Trigonal MnRh2Al4 from first principles

This crystal was built from MnCo2Al4 (R-3m) by replacing Co by Rh.

How was it computed?
The geometry is from PBEsol (VASP, 500 eV cutoff) under symmetry constraints. Values from the machine-learned potential PET-OMat-S follow a separate relaxation.

Computing times, on virtual CPUs of a shared Intel Xeon server
Method | k-points | One run
PBEsol (VASP) | 11×11×11 | not given
OFR2 (VASP) | 11×11×11 | not given
mBEEF (VASP) | 11×11×11 | not given
PET-OMat-S | n/a | under 1 s on 1 CPU
PBEsol+DMFT (w2dynamics) | 10×10×10 | 14 min on 8 CPUs
One run is the wall time to compute the 7-atom cell from scratch, at fixed geometry with those k-points, plus any analysis of its bands, orbitals and charges, which differs between methods. DMFT's k-points and times are for primitive cells, which can have fewer atoms, and one run covers its bands and all the iterations of its loop.

The formation energy's elemental references include antiferromagnetic fcc Mn. The anisotropy is the energy with the spins across an axis, as a mean over such directions, less that with them along it. Here that axis is the crystal's main axis of symmetry. It is the spin-orbit part alone, with no dipolar or shape energy, for a perfectly ordered crystal at 0 K, from the magnetic force theorem on a finer k-mesh than the one listed (in the first method, 17×17×17). In tests on 17 metals, PBEsol gave the measured sign for 16, but came within a factor of two for only 10. The spins were started parallel, and another order may lie lower.

Where are the atoms?
The crystal is trigonal, R-3m (No. 166, hexagonal axes), with a = 4.195 Å, c = 19.990 Å. Its sites are Al 6c (0, 0, 0.1310), 6c (0, 0, 0.3870); Mn 3a (0, 0, 0); Rh 6c (0, 0, 0.2569).

What does the calculation predict?
Formation energy (eV/atom): PBEsol gives −0.699, PET-OMat-S gives −0.716
Spin moment per atom (μB): PBEsol gives 0.43
Volume per atom (Å³): PBEsol gives 14.51, PET-OMat-S gives 14.90
Magnetocrystalline anisotropy (positive for an easy axis), in meV/atom: PBEsol gives 0.005
Magnetocrystalline anisotropy per volume (positive for an easy axis), in MJ/m³: PBEsol gives 0.06

It has no band gap in PBEsol, and the states at the Fermi level are mainly Mn d and Rh d. Dynamical mean-field theory (PBEsol+DMFT in w2dynamics; U = 6 eV and J = 0.76 eV on Mn d; U = 4.5 eV and J = 0.67 eV on Rh d) describes the paramagnet at 600 K. Such results depend on U and J. The paramagnet is a bad metal, in which d electrons of Mn scatter too strongly to form quasiparticles, so it has no mass enhancement. It has unscreened d moments of up to 3.0 μB.

What is known of its stability?
At 0 K, PET-OMat-S finds no imaginary vibration in a supercell of 28 atoms.